Relaxed structures: Ga5AlAs6

One point defect at a time was put into Ga5AlAs6: Al vacancy; Al-on-As antisite (site 3 of 4); As vacancy (site 4 of 4). The perfect cell has 48 atoms. Its lattice was held, and the atoms relaxed.

A neutral Al vacancy in Ga5AlAs6 (R3), 48-atom cell, spin-polarized, relaxed in PBE:
{"group": "R3", "cell": {"a": 14.023, "c": 20.01}, "sites": [["Al", "9b", 0.0001, 0.5, 0.6665], ["As", "3a", 0, 0, 0.1254], ["As", "3a", 0, 0, 0.4582], ["As", "3a", 0, 0, 0.7769], ["As", "9b", 0, 0.8493, 0.6282], ["As", "9b", 0.0001, 0.3337, 0.9582], ["As", "9b", 0.001, 0.8323, 0.2913], ["As", "9b", 0.0015, 0.5014, 0.4574], ["As", "9b", 0.1662, 0.832, 0.4587], ["As", "9b", 0.1664, 0.6674, 0.6241], ["As", "9b", 0.1671, 0.3345, 0.1246], ["Ga", "3a", 0, 0, 0.0008], ["Ga", "3a", 0, 0, 0.3337], ["Ga", "9b", 0.0002, 0.8323, 0.1666], ["Ga", "9b", 0.0003, 0.3326, 0.8331], ["Ga", "9b", 0.0063, 0.5044, 0.332], ["Ga", "9b", 0.1597, 0.1596, 0.8321], ["Ga", "9b", 0.1666, 0.6667, 0.1708], ["Ga", "9b", 0.168, 0.8289, 0.3331]]}

A neutral Al-on-As antisite (site 3 of 4) in Ga5AlAs6 (R3), 48-atom cell, spin-polarized, relaxed in PBE:
{"group": "R3", "cell": {"a": 14.023, "c": 20.01}, "sites": [["Al", "3a", 0, 0, 0.6624], ["Al", "3a", 0, 0, 0.7882], ["Al", "9b", 0.1663, 0.3335, 0.0001], ["As", "3a", 0, 0, 0.1249], ["As", "3a", 0, 0, 0.4577], ["As", "9b", 0.0001, 0.3333, 0.6248], ["As", "9b", 0.0004, 0.8329, 0.6225], ["As", "9b", 0.0006, 0.4996, 0.7909], ["As", "9b", 0.0006, 0.5007, 0.4588], ["As", "9b", 0.1652, 0.6671, 0.6266], ["As", "9b", 0.1664, 0.6669, 0.9582], ["As", "9b", 0.1666, 0.832, 0.4577], ["Ga", "3a", 0, 0, 0.0004], ["Ga", "3a", 0, 0, 0.3331], ["Ga", "9b", 0.0005, 0.8337, 0.1671], ["Ga", "9b", 0.0009, 0.3337, 0.5], ["Ga", "9b", 0.0015, 0.5005, 0.3343], ["Ga", "9b", 0.1652, 0.1649, 0.8359], ["Ga", "9b", 0.1658, 0.6671, 0.1653], ["Ga", "9b", 0.1668, 0.8325, 0.3329]]}

A neutral As vacancy (site 4 of 4) in Ga5AlAs6 (R3), 48-atom cell, spin-polarized, relaxed in PBE:
{"group": "R3", "cell": {"a": 14.023, "c": 20.01}, "sites": [["Al", "3a", 0, 0, 0.6724], ["Al", "9b", 0.0002, 0.4981, 0.6683], ["As", "3a", 0, 0, 0.1251], ["As", "3a", 0, 0, 0.7959], ["As", "9b", 0.0003, 0.8319, 0.9596], ["As", "9b", 0.0012, 0.3344, 0.624], ["As", "9b", 0.0012, 0.8291, 0.2913], ["As", "9b", 0.0014, 0.5013, 0.4581], ["As", "9b", 0.0088, 0.5053, 0.1259], ["As", "9b", 0.1635, 0.1627, 0.625], ["As", "9b", 0.1715, 0.8276, 0.1255], ["Ga", "3a", 0, 0, 0.3111], ["Ga", "3a", 0, 0, 0.9999], ["Ga", "9b", 0.0003, 0.8628, 0.4987], ["Ga", "9b", 0.0003, 0.333, 0.4989], ["Ga", "9b", 0.0023, 0.5016, 0.3332], ["Ga", "9b", 0.0033, 0.8312, 0.1649], ["Ga", "9b", 0.1652, 0.6699, 0.5017], ["Ga", "9b", 0.1655, 0.3369, 0.3348]]}
